Relaxed structures: CaAl2Te4

In CaAl2Te4, one Te atom in 16 (site 2 of 2) was replaced by As, Se or Bi. All runs used one cell of 28 atoms, in which the atoms and the lattice relaxed.

CaAl2Te4 (Cccm), relaxed in r2SCAN+rVV10:
{"group": "Cccm", "cell": {"a": 6.727, "b": 11.437, "c": 11.449}, "sites": [["Al", "8l", 0.0015, 0.2595, 0.5], ["Ca", "4a", 0, 0, 0.25], ["Te", "8k", 0.25, 0.25, 0.3231], ["Te", "8l", 0.2346, 0.074, 0]]}

As substituting for Te (site 2 of 2) in CaAl2Te4 (Cccm), 1 in 16, relaxed in r2SCAN:
28
Lattice="6.7627 0.0096 0 -0.0166 -11.4659 0 -3.373 5.7281 -11.438" pbc="T T T"
Te 1.66 2.878 -9.465
Te -1.694 -2.923 -9.422
Ca 3.416 -5.815 -8.699
Ca 0.017 0.02 -8.621
Te 1.69 -2.856 -7.725
Te -1.674 2.883 -7.747
Al -0.009 -8.461 -5.722
Te 1.797 -6.562 -5.725
Te 4.966 -4.841 -5.69
Al 0.006 -2.95 -5.711
Al 3.381 -2.724 -5.716
Te -1.576 -0.834 -5.713
Te 1.593 0.887 -5.748
Al 3.395 2.787 -5.727
Te 5.063 -8.584 -3.713
Te 1.699 -2.845 -3.691
Ca 3.39 -5.708 -2.817
Ca 0.043 -0.087 -2.739
Te 1.679 -8.651 -2.016
Te 5.033 -2.85 -1.973
Te 5.163 -10.644 0
Al 3.357 -8.752 0
Al -0.004 -8.548 0
Te 4.951 -6.633 0
Te 1.782 -4.876 0
Al 0.054 -2.869 0
Al 3.253 -2.627 0
As 1.519 -0.929 0

As substituting for Te (site 2 of 2) in CaAl2Te4 (Cccm), 1 in 16, relaxed in PBEsol:
28
Lattice="6.604 0.0099 0 -0.017 -11.2188 0 -3.2935 5.6045 -11.246" pbc="T T T"
Te -1.653 -2.82 -9.194
Te 1.613 2.825 -9.232
Ca 3.379 -5.682 -8.549
Ca 0.007 0.012 -8.472
Te 1.654 -2.82 -7.678
Te -1.643 2.777 -7.683
Al -0.015 -8.324 -5.624
Te 1.744 -6.379 -5.634
Te 4.859 -4.849 -5.619
Al 0.01 -2.912 -5.626
Al 3.295 -2.71 -5.622
Te -1.549 -0.775 -5.612
Te 1.565 0.755 -5.627
Al 3.321 2.703 -5.62
Te 4.947 -8.425 -3.568
Te 1.65 -2.828 -3.563
Ca 3.3 -5.593 -2.774
Ca 0.086 -0.078 -2.697
Te 1.64 -8.425 -2.052
Te 4.906 -2.78 -2.014
Te 5.028 -10.489 0
Al 3.279 -8.534 0
Al -0.008 -8.363 0
Te 4.848 -6.392 0
Te 1.72 -4.794 0
Al 0.053 -2.726 0
Al 3.163 -2.518 0
As 1.481 -0.747 0

As substituting for Te (site 2 of 2) in CaAl2Te4 (Cccm), 1 in 16, relaxed in r2SCAN+rVV10:
28
Lattice="6.7271 0.0078 0 -0.0136 -11.3463 0 -3.3567 5.6692 -11.3399" pbc="T T T"
Te 1.65 2.848 -9.363
Te -1.681 -2.881 -9.321
Ca 3.399 -5.746 -8.611
Ca 0.012 0.016 -8.548
Te 1.685 -2.835 -7.681
Te -1.668 2.843 -7.7
Al -0.007 -8.388 -5.674
Te 1.781 -6.48 -5.676
Al 0.008 -2.925 -5.665
Al 3.363 -2.711 -5.666
Te -1.575 -0.811 -5.664
Te 1.593 0.843 -5.693
Al 3.379 2.752 -5.675
Te 4.95 -4.826 -5.647
Te 5.042 -8.504 -3.658
Te 1.689 -2.826 -3.64
Ca 3.369 -5.654 -2.792
Ca 0.042 -0.077 -2.729
Te 1.675 -8.551 -2.019
Te 5.006 -2.821 -1.977
Te 5.131 -10.552 0
Al 3.344 -8.651 0
Al -0.001 -8.456 0
Te 4.937 -6.533 0
Te 1.759 -4.839 0
Al 0.056 -2.818 0
Al 3.235 -2.592 0
As 1.521 -0.879 0

Se substituting for Te (site 2 of 2) in CaAl2Te4 (Cccm), 1 in 16, relaxed in r2SCAN:
28
Lattice="6.7229 0.0213 0 -0.0361 -11.4905 0 -3.3434 5.7346 -11.5336" pbc="T T T"
Te -1.673 -2.925 -9.513
Te 1.65 2.94 -9.535
Ca 3.392 -5.769 -8.704
Ca 0.013 0.007 -8.651
Te 1.679 -2.866 -7.792
Te -1.674 2.871 -7.796
Al -0.032 -8.492 -5.768
Te 1.769 -6.59 -5.771
Te 4.925 -4.861 -5.763
Al 0.001 -2.979 -5.77
Al 3.348 -2.736 -5.766
Te -1.574 -0.856 -5.763
Te 1.582 0.874 -5.771
Al 3.38 2.777 -5.764
Te 5.022 -8.6 -3.742
Te 1.669 -2.864 -3.738
Ca 3.356 -5.727 -2.883
Ca 0.049 -0.034 -2.829
Te 1.67 -8.66 -2.02
Te 4.994 -2.794 -1.998
Te 5.148 -10.639 0
Al 3.345 -8.743 0
Al -0.005 -8.531 0
Te 4.914 -6.606 0
Te 1.761 -4.851 0
Al 6.711 -2.897 0
Al 3.265 -2.663 0
Se 1.498 -1.01 0

Se substituting for Te (site 2 of 2) in CaAl2Te4 (Cccm), 1 in 16, relaxed in PBEsol:
28
Lattice="6.6559 0.0223 0 -0.0384 -11.2314 0 -3.3087 5.6045 -11.2696" pbc="T T T"
Te 1.626 2.872 -9.253
Te -1.653 -2.848 -9.234
Ca 3.365 -5.637 -8.508
Ca 0.008 0.003 -8.454
Te 1.67 -2.803 -7.679
Te -1.661 2.791 -7.678
Al -0.033 -8.304 -5.639
Te 1.749 -6.385 -5.647
Te 4.877 -4.819 -5.637
Al 0.002 -2.92 -5.645
Al 3.314 -2.677 -5.63
Te -1.56 -0.781 -5.623
Te 1.568 0.786 -5.633
Al 3.349 2.707 -5.625
Te 4.979 -8.407 -3.591
Te 1.647 -2.814 -3.591
Ca 3.317 -5.602 -2.816
Ca 0.056 -0.032 -2.762
Te 1.656 -8.452 -2.036
Te 4.935 -2.733 -2.016
Te 5.092 -10.447 0
Al 3.315 -8.528 0
Al -0.004 -8.327 0
Te 4.872 -6.38 0
Te 1.739 -4.796 0
Al 6.631 -2.832 0
Al 3.229 -2.593 0
Se 1.47 -0.923 0

Se substituting for Te (site 2 of 2) in CaAl2Te4 (Cccm), 1 in 16, relaxed in r2SCAN+rVV10:
28
Lattice="6.6955 0.0197 0 -0.0336 -11.3752 0 -3.331 5.6778 -11.4263" pbc="T T T"
Te -1.666 -2.892 -9.405
Te 1.642 2.909 -9.426
Ca 3.382 -5.709 -8.622
Ca 0.01 0.005 -8.572
Te 1.675 -2.841 -7.74
Te -1.668 2.839 -7.743
Al -0.029 -8.412 -5.715
Te 1.758 -6.506 -5.718
Te 4.914 -4.837 -5.709
Al 0.003 -2.949 -5.717
Al 3.336 -2.715 -5.712
Te -1.573 -0.828 -5.709
Te 1.583 0.84 -5.717
Al 3.367 2.748 -5.709
Te 5.006 -8.519 -3.686
Te 1.663 -2.839 -3.683
Ca 3.341 -5.673 -2.854
Ca 0.051 -0.031 -2.804
Te 1.665 -8.57 -2.021
Te 4.973 -2.768 -2
Te 5.117 -10.553 0
Al 3.334 -8.649 0
Al -0.005 -8.447 0
Te 4.905 -6.515 0
Te 1.747 -4.82 0
Al 6.682 -2.865 0
Al 3.252 -2.633 0
Se 1.495 -0.973 0

Bi substituting for Te (site 2 of 2) in CaAl2Te4 (Cccm), 1 in 16, spin-polarized, relaxed in r2SCAN:
28
Lattice="6.795 -0.032 0 0.054 -11.575 0 -3.4245 5.8035 -11.5022" pbc="T T T"
Te -1.682 -2.955 -9.474
Te 1.741 2.788 -9.483
Ca 0.037 -0.001 -8.692
Ca 3.251 -5.767 -8.539
Te -1.713 3.008 -7.815
Te 1.695 -2.88 -7.729
Al 0.018 -8.527 -5.787
Te -1.596 -0.826 -5.801
Te 1.556 0.93 -5.801
Al 3.378 2.825 -5.799
Te 1.829 -6.63 -5.701
Te 4.98 -4.874 -5.701
Al 0.008 -2.947 -5.703
Al 3.388 -2.755 -5.715
Te 5.119 -8.684 -3.773
Te 1.711 -2.795 -3.687
Ca -0.174 0.036 -2.963
Ca 3.461 -5.805 -2.81
Te 1.743 -8.759 -2.028
Te 5.165 -3.015 -2.019
Te 5.268 -10.773 0
Al 3.427 -8.888 0
Al 0.07 -8.622 0
Te 5.031 -6.771 0
Te 1.849 -5.02 0
Al 0.093 -3.026 0
Al 3.466 -2.891 0
Bi 1.727 -0.809 0

Bi substituting for Te (site 2 of 2) in CaAl2Te4 (Cccm), 1 in 16, spin-polarized, relaxed in PBEsol:
28
Lattice="6.7268 -0.0226 0 0.039 -11.2766 0 -3.3829 5.6496 -11.2312" pbc="T T T"
Te -1.667 -2.885 -9.183
Te 1.723 2.726 -9.203
Ca 0.025 -0.003 -8.475
Ca 3.218 -5.64 -8.359
Te -1.685 2.913 -7.702
Te 1.673 -2.803 -7.61
Te -1.587 -0.746 -5.666
Te 1.549 0.833 -5.656
Al 3.35 2.748 -5.667
Al 0.008 -8.313 -5.649
Te 1.796 -6.396 -5.565
Te 4.932 -4.817 -5.576
Al 0.007 -2.879 -5.565
Al 3.352 -2.686 -5.582
Te 5.056 -8.453 -3.621
Te 1.698 -2.737 -3.529
Ca -0.165 0.009 -2.872
Ca 3.408 -5.652 -2.756
Te 1.716 -8.534 -2.048
Te 5.106 -2.924 -2.029
Te 5.199 -10.548 0
Al 3.381 -8.647 0
Al 0.061 -8.394 0
Te 4.973 -6.517 0
Te 1.802 -4.946 0
Al 0.101 -2.905 0
Al 3.408 -2.8 0
Bi 1.729 -0.674 0

Bi substituting for Te (site 2 of 2) in CaAl2Te4 (Cccm), 1 in 16, spin-polarized, relaxed in r2SCAN+rVV10:
28
Lattice="6.7669 -0.0266 0 0.0452 -11.4521 0 -3.406 5.7394 -11.3931" pbc="T T T"
Te -1.675 -2.924 -9.363
Te 1.732 2.765 -9.374
Ca 0.026 -0.002 -8.6
Ca 3.237 -5.712 -8.471
Te -1.7 2.966 -7.762
Te 1.687 -2.847 -7.678
Al 0.014 -8.442 -5.73
Te 4.967 -4.846 -5.655
Al 0.007 -2.917 -5.651
Al 3.374 -2.73 -5.663
Te -1.599 -0.799 -5.744
Te 1.561 0.893 -5.738
Al 3.368 2.796 -5.743
Te 1.807 -6.538 -5.649
Te 5.093 -8.586 -3.715
Te 1.706 -2.773 -3.631
Ca -0.169 0.027 -2.922
Ca 3.432 -5.742 -2.793
Te 1.731 -8.663 -2.03
Te 5.138 -2.974 -2.019
Te 5.233 -10.669 0
Al 3.408 -8.779 0
Al 0.065 -8.525 0
Te 5.012 -6.665 0
Te 1.821 -4.984 0
Al 0.089 -2.981 0
Al 3.443 -2.861 0
Bi 1.732 -0.769 0
